Orthorhombic HfZrTi3N5 from first principles

The starting structure is that of TiN (Fm-3m), with 1/5 of the Ti replaced by Hf and 1/5 of the Ti replaced by Zr in one ordered arrangement.

PBE: plane-wave DFT (VASP), gave the structure
PET-OMat-S: machine-learned potential, relaxed for itself

Computing times, on virtual CPUs of a shared server
Method | k-points | One run
PBE (VASP) | 9×9×9 | 2.9 min on 4 CPUs
rSCAN (VASP) | 9×9×9 | 4.9 min on 6 CPUs
PET-OMat-S | n/a | under 1 s on 1 CPU
One run is the wall time to compute the 10-atom cell from scratch, at fixed geometry with those k-points, plus any analysis of its bands, orbitals and charges, which differs between methods.

The density of states is a broadened average over interpolated bands, and can be 20% or more from the value at the Fermi level itself.

Orthorhombic, Imm2 (No. 44), with a = 3.103 Å, b = 4.407 Å, c = 15.501 Å
N 2b (1/2, 0, 0.4998), 2b (1/2, 0, 0.0965), 2b (0, 1/2, 0.1946), 2b (1/2, 0, 0.3022), 2b (0, 1/2, 0.4069)
Ti 2a (0, 0, 0.9998), 2a (0, 0, 0.5938), 2a (0, 0, 0.4059)
Zr 2a (0, 0, 0.8041)
Hf 2a (0, 0, 0.1964)

Property | Method and value
Formation energy (eV/atom) | PBE gives −1.711, PET-OMat-S gives −1.762
Volume per atom (Å³) | PBE gives 10.60, PET-OMat-S gives 10.61
Bulk modulus (GPa) | PET-OMat-S gives 254
Density of states at E_F (states/eV per atom) | PBE gives 0.39

It has no band gap in PBE, and the states at the Fermi level are mainly Ti d.

At 0 K, PET-OMat-S finds no imaginary vibration in a supercell of 80 atoms.